Relaxed structures: Ca8AuBi5

One point defect at a time was put into Ca8AuBi5: Ca vacancy (site 1 of 2); Bi-on-Ca antisite (site 2 of 2); Bi interstitial. The perfect cell has 28 atoms. Its lattice was held, and the atoms relaxed.

Ca8AuBi5 (I-4), relaxed in PBEsol:
{"group": "I-4", "cell": {"a": 9.473, "c": 9.494}, "sites": [["Au", "2a", 0, 0, 0], ["Bi", "2d", 0, 0.5, 0.75], ["Bi", "8g", 0.1301, 0.251, 0.3672], ["Ca", "8g", 0.0708, 0.3251, 0.0458], ["Ca", "8g", 0.0771, 0.1794, 0.6884]]}

A neutral Ca vacancy (site 1 of 2) in Ca8AuBi5 (I-4), 28-atom cell, relaxed in PBEsol:
27
Lattice="0 -9.4734 0 -9.4734 0 0 0 0 -9.4941" pbc="T T T"
Ca -8.954 -2.757 -9.461
Au -0.054 -9.202 -9.206
Ca -0.768 -6.254 -8.946
Bi -7.183 -5.876 -8.343
Bi -2.448 -3.538 -8.25
Ca -5.562 -2.924 -7.748
Ca -4.139 -6.446 -7.505
Bi -4.785 -9.465 -7.07
Ca -7.838 -8.63 -6.559
Bi -8.409 -2.31 -6.418
Ca -1.731 -0.838 -6.435
Bi -1.341 -7.234 -5.936
Ca -7.744 -5.218 -5.319
Ca -1.888 -4.243 -5.242
Au -4.581 -5.582 -4.351
Ca -4.257 -8.654 -4.025
Bi -7.237 -7.816 -3.466
Ca -7.951 -1.533 -3.501
Bi -1.674 -1.567 -3.119
Ca -0.817 -7.827 -2.865
Bi -0.019 -4.508 -2.626
Ca -6.423 -5.267 -1.807
Ca -3.138 -4.052 -1.79
Bi -5.774 -2.178 -1.395
Bi -3.546 -7.147 -1.244
Ca -6.442 -8.725 -0.426
Ca -3.046 -0.654 -0.299

A neutral Bi-on-Ca antisite (site 2 of 2) in Ca8AuBi5 (I-4), 28-atom cell, spin-polarized, relaxed in PBEsol:
28
Lattice="0 -9.4734 0 -9.4734 0 0 0 0 -9.4941" pbc="T T T"
Au -0.008 -9.456 -9.386
Ca -0.668 -6.424 -9.106
Ca -8.834 -3.04 -9.012
Bi -7.106 -5.981 -8.303
Bi -2.389 -3.55 -8.251
Ca -5.48 -3.046 -7.708
Ca -4.008 -6.444 -7.604
Bi -4.706 -0.018 -7.136
Ca -7.758 -8.795 -6.608
Ca -1.654 -0.762 -6.596
Bi -1.147 -7.125 -5.97
Bi -8.24 -2.406 -5.944
Ca -7.786 -5.44 -5.242
Ca -1.667 -4.081 -5.216
Au -4.728 -4.758 -4.747
Ca -3.863 -7.866 -4.258
Ca -5.462 -1.673 -4.325
Bi -7.015 -8.163 -3.574
Bi -2.436 -1.336 -3.527
Ca -8.802 -1.44 -2.953
Bi -0.726 -7.751 -2.68
Bi -0.016 -4.729 -2.441
Ca -6.451 -5.44 -1.853
Ca -3.086 -4.012 -1.807
Bi -6.044 -2.348 -1.269
Bi -3.588 -7.088 -1.206
Ca -6.439 -8.798 -0.479
Ca -3.046 -0.656 -0.463

A neutral Bi interstitial in Ca8AuBi5 (I-4), 28-atom cell, relaxed in PBEsol:
29
Lattice="0 -9.4734 0 -9.4734 0 0 0 0 -9.4941" pbc="T T T"
Ca -0.71 -6.658 -9.019
Ca -8.891 -3.262 -8.991
Bi -2.433 -3.681 -8.273
Bi -7.168 -6.248 -8.193
Ca -5.71 -3.328 -7.632
Ca -4.022 -6.568 -7.531
Bi -4.776 -0.165 -7.024
Ca -1.518 -0.798 -6.693
Ca -7.775 -8.905 -6.39
Bi -1.182 -7.305 -5.971
Bi -8.354 -2.508 -5.94
Au -3.615 -2.545 -5.855
Ca -7.81 -5.581 -5.134
Ca -1.524 -4.336 -5.125
Bi -4.771 -4.913 -4.644
Ca -4.122 -7.981 -4.186
Ca -5.697 -1.776 -4.061
Bi -2.454 -1.3 -3.463
Bi -7.209 -8.398 -3.346
Ca -0.811 -7.913 -2.899
Ca -8.9 -1.859 -2.848
Bi -0.089 -4.902 -2.275
Ca -3.172 -4.199 -1.843
Ca -6.497 -5.62 -1.731
Bi -3.556 -7.319 -1.099
Bi -6.134 -2.52 -1.091
Ca -3.235 -0.886 -0.408
Ca -6.523 -8.989 -0.343
Au -0.159 -0.23 -0.12
